Relaxed structures: SrLu2O4

In SrLu2O4, every O atom was replaced by S or Se. Each began in the structure of SrLu2O4, and the atoms and the lattice relaxed within its symmetry.

SrLu2O4 (Fd-3m), relaxed in SOGGA (VASP):
{"group": "Fd-3m", "origin": 2, "cell": {"a": 9.565}, "sites": [["Lu", "16d", 0, 0, 0.5], ["O", "32e", 0.0175, 0.0175, 0.7325], ["Sr", "8a", 0.125, 0.125, 0.125]]}

SrLu2S4 (Fd-3m), relaxed in PBEsol (our DFT code):
{"group": "Fd-3m", "origin": 2, "cell": {"a": 11.394}, "sites": [["Lu", "16d", 0, 0, 0.5], ["S", "32e", 0.0158, 0.0158, 0.7342], ["Sr", "8a", 0.125, 0.125, 0.125]]}

SrLu2S4 (Fd-3m), relaxed in SOGGA (VASP):
{"group": "Fd-3m", "origin": 2, "cell": {"a": 11.375}, "sites": [["Lu", "16d", 0, 0, 0.5], ["S", "32e", 0.0158, 0.0158, 0.7342], ["Sr", "8a", 0.125, 0.125, 0.125]]}

SrLu2Se4 (Fd-3m), relaxed in PBEsol (our DFT code):
{"group": "Fd-3m", "origin": 2, "cell": {"a": 11.905}, "sites": [["Lu", "16d", 0, 0, 0.5], ["Se", "32e", 0.0152, 0.0152, 0.7348], ["Sr", "8a", 0.125, 0.125, 0.125]]}

SrLu2Se4 (Fd-3m), relaxed in SOGGA (VASP):
{"group": "Fd-3m", "origin": 2, "cell": {"a": 11.888}, "sites": [["Lu", "16d", 0, 0, 0.5], ["Se", "32e", 0.0153, 0.0153, 0.7347], ["Sr", "8a", 0.125, 0.125, 0.125]]}
